KFe2F5 (C2/c)

The starting structure is that of CsPd2F5 (Imma), with Pd replaced by Fe, and Cs replaced by K.

Method
VASP relaxed the atoms and the lattice in PBE+U, with PBE PAW potentials (F, K_sv, Fe_pv), a 520 eV cutoff, Gaussian smearing of 0.05 eV, U = 5.3 eV on Fe d and 5×5×5 k-points along the computed cell's own vectors. r2SCAN was run once at that geometry, with no U, from the same starting spins. The spins are collinear and spin–orbit coupling is left out, so no moment has an orbital part. An atom's moment is the part within a sphere round it, so the atoms' moments needn't add up to the cell's. In a test, such moments on V to Ni lay typically 0.2 to 0.4 μB from measured ordered moments. In a test, a search of spin orders like the one below ended with antiparallel spins for three in four known antiferromagnets, and with parallel ones for seven in eight ferromagnets.

Computing times, on virtual CPUs of a shared Intel Xeon server
Method | k-points | Work | Runs | Total CPU time
PBE+U (VASP) | 5×5×5 | 1 cell of 16 atoms, relaxed | 23 | 40 h
r2SCAN (VASP) | 5×5×5 | 1 cell of 16 atoms, fixed geometry | 1 | 5.9 h
A total includes any relaxation, mostly from another method's geometry, and further runs for band edges, spin states, other properties or references, whose cells and meshes can differ.

The PBE+U formation energy is against the pure elements, each relaxed by the same method but with no U on Fe. It includes the fitted corrections of Wang et al. (2021) that the Materials Project uses: −0.462 eV for each F and −2.256 eV for each Fe. In a test on known compounds, such values lay typically 0.05 eV per atom from measured enthalpies, and over 0.18 in one case of ten. It doesn't show whether the crystal is stable against other compounds.

Structure
The crystal is monoclinic (C2/c). Its 16-atom cell in fractional coordinates:
a, b, c = 7.539, 7.539, 7.078 Å; α, β, γ = 128.58°, 118.88°, 87.77°
F 0.3934 0.1498 0.841
F 0.5 0.3176 0.6154
F 0.2023 0.8846 0.8846
F 0.8087 0.5524 0.659
F 0.6066 0.8502 0.159
F 0.5 0.6824 0.3846
F 0.8255 0.5755 0.25
F 0.1745 0.4245 0.75
F 0.1913 0.4476 0.341
F 0.7977 0.1154 0.1154
K 0.8589 0.1089 0.75
K 0.1411 0.8911 0.25
Fe 0.5 0.5 0.5
Fe 0.5 0 0
Fe 0.5 0.5 0
Fe 0 0.5 0.5

Spin moments in μB, in the same order of atoms:
PBE+U: −0.02 0.05 −0.05 0.02 −0.02 0.05 0.00 0.00 0.02 −0.05 0.00 0.00 3.78 −3.78 3.78 −3.78
r2SCAN: −0.04 0.08 −0.08 0.04 −0.04 0.08 0.00 0.00 0.04 −0.08 0.00 0.00 3.72 −3.72 3.70 −3.70

Results
Net spin moment of the 16-atom cell: PBE+U gives 0.00 μB, r2SCAN gives 0.01 μB
Formation energy: PBE+U gives −2.666 eV/atom
Volume: PBE+U gives 15.90 Å³ per atom

In PBE+U the state given has antiparallel spins that cancel, and a gap at the computed k-points. Its spins started with sizes of 5 μB on Fe. The crystal was first relaxed from a start with parallel spins, and two other patterns of signs were then tried at that geometry. The lower lay 16 meV per atom of Fe below the first state, so it was relaxed in its turn and is the one given. The first had parallel spins, with a net moment of 16.00 μB for this cell. An order that wasn't tried may lie lower. The relaxation kept the symmetry of the atoms and their starting spins. Any distortions of under 0.02 Å were then averaged out. The crystal started in the space group Imma and ended in C2/c. That change may belong to this one state at 0 K, and need not be seen in a sample.